Relaxed structures: ZnO

Films of ZnO with (001) faces were cut to different thicknesses. Each has the bulk's composition, and bare surfaces. The in-plane lattice was held at the bulk's, and all atoms relaxed.

The (001) surface of ZnO (Fm-3m), 6.5 Å film, relaxed in PBE (VASP):
6
Lattice="3.0676 0 0 0 3.0676 0 0 0 17.3291" pbc="T T F"
O 0 0 6.487
Zn 1.534 1.534 6.532
Zn 0 0 8.665
O 1.534 1.534 8.665
O 0 0 10.842
Zn 1.534 1.534 10.797

The (001) surface of ZnO (Fm-3m), 8.7 Å film, relaxed in PBE (VASP):
8
Lattice="3.0676 0 0 0 3.0676 0 0 0 19.4937" pbc="T T F"
O 0 0 6.481
Zn 1.534 1.534 6.534
Zn 0 0 8.65
O 1.534 1.534 8.672
O 0 0 10.821
Zn 1.534 1.534 10.844
Zn 0 0 12.96
O 1.534 1.534 13.013

The (001) surface of ZnO (Fm-3m), 10.8 Å film, relaxed in PBE (VASP):
10
Lattice="3.0676 0 0 0 3.0676 0 0 0 21.6583" pbc="T T F"
O 0 0 6.477
Zn 1.534 1.534 6.528
Zn 0 0 8.648
O 1.534 1.534 8.665
O 0 0 10.829
Zn 1.534 1.534 10.829
Zn 0 0 13.01
O 1.534 1.534 12.993
Zn 1.534 1.534 15.13
O 0 0 15.181

The (001) surface of ZnO (Fm-3m), 13.0 Å film, relaxed in PBE (VASP):
12
Lattice="3.0676 0 0 0 3.0676 0 0 0 23.8228" pbc="T T F"
O 0 0 6.475
Zn 1.534 1.534 6.527
Zn 0 0 8.645
O 1.534 1.534 8.664
O 0 0 10.823
Zn 1.534 1.534 10.829
Zn 0 0 12.993
O 1.534 1.534 12.999
O 0 0 15.159
Zn 1.534 1.534 15.177
Zn 0 0 17.296
O 1.534 1.534 17.347
